Relaxed structures: Ni2Ge

In Ni2Ge, one Ni atom in 24 (11-fold site) was replaced by Mn, Ga or As. All runs used one cell of 36 atoms, in which the atoms and the lattice relaxed.

Ni2Ge (P63/mmc), relaxed in PBEsol:
{"group": "P6_3/mmc", "cell": {"a": 3.973, "c": 5.012}, "sites": [["Ge", "2c", "1/3", "2/3", 0.25], ["Ni", "2a", 0, 0, 0], ["Ni", "2d", "1/3", "2/3", 0.75]]}

Mn substituting for Ni (11-fold site) in Ni2Ge (P63/mmc), 1 in 24, spin-polarized, relaxed in PBEsol:
{"group": "P-62m", "cell": {"a": 6.897, "c": 10.012}, "sites": [["Ge", "2e", 0, 0, 0.2519], ["Ge", "3f", 0, 0.3333, 0], ["Ge", "3g", 0, 0.3363, 0.5], ["Ge", "4h", "1/3", "2/3", 0.2501], ["Mn", "1b", 0, 0, 0.5], ["Ni", "1a", 0, 0, 0], ["Ni", "2c", "1/3", "2/3", 0], ["Ni", "2d", "1/3", "2/3", 0.5], ["Ni", "6i", 0, 0.3319, 0.2494], ["Ni", "6i", 0, 0.6603, 0.3749], ["Ni", "6i", 0, 0.6671, 0.1252]]}

Mn substituting for Ni (11-fold site) in Ni2Ge (P63/mmc), 1 in 24, spin-polarized, relaxed in HSE06 (doubtful):
{"group": "P-62m", "cell": {"a": 6.91, "c": 10.126}, "sites": [["Ge", "2e", 0, 0, 0.2641], ["Ge", "3f", 0, 0.6451, 0], ["Ge", "3g", 0, 0.6658, 0.5], ["Ge", "4h", "1/3", "2/3", 0.2517], ["Mn", "1a", 0, 0, 0], ["Ni", "1b", 0, 0, 0.5], ["Ni", "2c", "1/3", "2/3", 0], ["Ni", "2d", "1/3", "2/3", 0.5], ["Ni", "6i", 0, 0.3278, 0.124], ["Ni", "6i", 0, 0.3369, 0.3742], ["Ni", "6i", 0, 0.6681, 0.2481]]}

Mn substituting for Ni (11-fold site) in Ni2Ge (P63/mmc), 1 in 24, spin-polarized, relaxed in HSEsol (doubtful):
{"group": "P-62m", "cell": {"a": 6.844, "c": 10.008}, "sites": [["Ge", "2e", 0, 0, 0.2635], ["Ge", "3f", 0, 0.6461, 0], ["Ge", "3g", 0, 0.6659, 0.5], ["Ge", "4h", "1/3", "2/3", 0.2516], ["Mn", "1a", 0, 0, 0], ["Ni", "1b", 0, 0, 0.5], ["Ni", "2c", "1/3", "2/3", 0], ["Ni", "2d", "1/3", "2/3", 0.5], ["Ni", "6i", 0, 0.3282, 0.1241], ["Ni", "6i", 0, 0.3368, 0.3742], ["Ni", "6i", 0, 0.6682, 0.2481]]}

Ga substituting for Ni (11-fold site) in Ni2Ge (P63/mmc), 1 in 24, relaxed in PBEsol:
{"group": "P-62m", "cell": {"a": 6.916, "c": 10.083}, "sites": [["Ga", "1b", 0, 0, 0.5], ["Ge", "2e", 0, 0, 0.2349], ["Ge", "3f", 0, 0.3345, 0], ["Ge", "3g", 0, 0.356, 0.5], ["Ge", "4h", "1/3", "2/3", 0.248], ["Ni", "1a", 0, 0, 0], ["Ni", "2c", "1/3", "2/3", 0], ["Ni", "2d", "1/3", "2/3", 0.5], ["Ni", "6i", 0, 0.3345, 0.2515], ["Ni", "6i", 0, 0.6645, 0.1255], ["Ni", "6i", 0, 0.6806, 0.376]]}

Ga substituting for Ni (11-fold site) in Ni2Ge (P63/mmc), 1 in 24, relaxed in HSE06:
{"group": "P-62m", "cell": {"a": 6.907, "c": 10.154}, "sites": [["Ga", "1b", 0, 0, 0.5], ["Ge", "2e", 0, 0, 0.2338], ["Ge", "3f", 0, 0.3346, 0], ["Ge", "3g", 0, 0.3582, 0.5], ["Ge", "4h", "1/3", "2/3", 0.2475], ["Ni", "1a", 0, 0, 0], ["Ni", "2c", "1/3", "2/3", 0], ["Ni", "2d", "1/3", "2/3", 0.5], ["Ni", "6i", 0, 0.3353, 0.2513], ["Ni", "6i", 0, 0.6647, 0.1257], ["Ni", "6i", 0, 0.6832, 0.3766]]}

Ga substituting for Ni (11-fold site) in Ni2Ge (P63/mmc), 1 in 24, relaxed in HSEsol:
{"group": "P-62m", "cell": {"a": 6.843, "c": 10.034}, "sites": [["Ga", "1b", 0, 0, 0.5], ["Ge", "2e", 0, 0, 0.234], ["Ge", "3f", 0, 0.3345, 0], ["Ge", "3g", 0, 0.3577, 0.5], ["Ge", "4h", "1/3", "2/3", 0.2477], ["Ni", "1a", 0, 0, 0], ["Ni", "2c", "1/3", "2/3", 0], ["Ni", "2d", "1/3", "2/3", 0.5], ["Ni", "6i", 0, 0.3351, 0.2512], ["Ni", "6i", 0, 0.6646, 0.1256], ["Ni", "6i", 0, 0.6825, 0.3765]]}

As substituting for Ni (11-fold site) in Ni2Ge (P63/mmc), 1 in 24, relaxed in PBEsol:
{"group": "P-62m", "cell": {"a": 6.933, "c": 10.111}, "sites": [["As", "1a", 0, 0, 0], ["Ge", "2e", 0, 0, 0.2674], ["Ge", "3f", 0, 0.6345, 0], ["Ge", "3g", 0, 0.6654, 0.5], ["Ge", "4h", "1/3", "2/3", 0.2537], ["Ni", "1b", 0, 0, 0.5], ["Ni", "2c", "1/3", "2/3", 0], ["Ni", "2d", "1/3", "2/3", 0.5], ["Ni", "6i", 0, 0.3156, 0.1239], ["Ni", "6i", 0, 0.3355, 0.3742], ["Ni", "6i", 0, 0.6644, 0.2482]]}

As substituting for Ni (11-fold site) in Ni2Ge (P63/mmc), 1 in 24, relaxed in HSE06:
{"group": "P-62m", "cell": {"a": 6.903, "c": 10.249}, "sites": [["As", "1a", 0, 0, 0], ["Ge", "2e", 0, 0, 0.2686], ["Ge", "3f", 0, 0.633, 0], ["Ge", "3g", 0, 0.6655, 0.5], ["Ge", "4h", "1/3", "2/3", 0.2548], ["Ni", "1b", 0, 0, 0.5], ["Ni", "2c", "1/3", "2/3", 0], ["Ni", "2d", "1/3", "2/3", 0.5], ["Ni", "6i", 0, 0.3096, 0.1227], ["Ni", "6i", 0, 0.3349, 0.3738], ["Ni", "6i", 0, 0.6622, 0.2474]]}

As substituting for Ni (11-fold site) in Ni2Ge (P63/mmc), 1 in 24, relaxed in HSEsol:
{"group": "P-62m", "cell": {"a": 6.84, "c": 10.123}, "sites": [["As", "1b", 0, 0, 0.5], ["Ge", "2e", 0, 0, 0.2316], ["Ge", "3f", 0, 0.3345, 0], ["Ge", "3g", 0, 0.3665, 0.5], ["Ge", "4h", "1/3", "2/3", 0.2455], ["Ni", "1a", 0, 0, 0], ["Ni", "2c", "1/3", "2/3", 0], ["Ni", "2d", "1/3", "2/3", 0.5], ["Ni", "6i", 0, 0.3374, 0.2524], ["Ni", "6i", 0, 0.6651, 0.1261], ["Ni", "6i", 0, 0.6891, 0.3771]]}
